Relaxed structures: BaZrO3

In BaZrO3, a fraction x of the Ba atoms was replaced by Sr. Every composition used one cell of 20 atoms with 4 of these sites, and the atoms and the lattice relaxed.

BaSrZr2O6 (P4/mmm), relaxed in PBE:
{"group": "P4/mmm", "cell": {"a": 5.94, "c": 4.198}, "sites": [["Ba", "1a", 0, 0, 0], ["O", "2f", 0, 0.5, 0], ["O", "4k", 0.2527, 0.2527, 0.5], ["Sr", "1c", 0.5, 0.5, 0], ["Zr", "2e", 0, 0.5, 0.5]]}
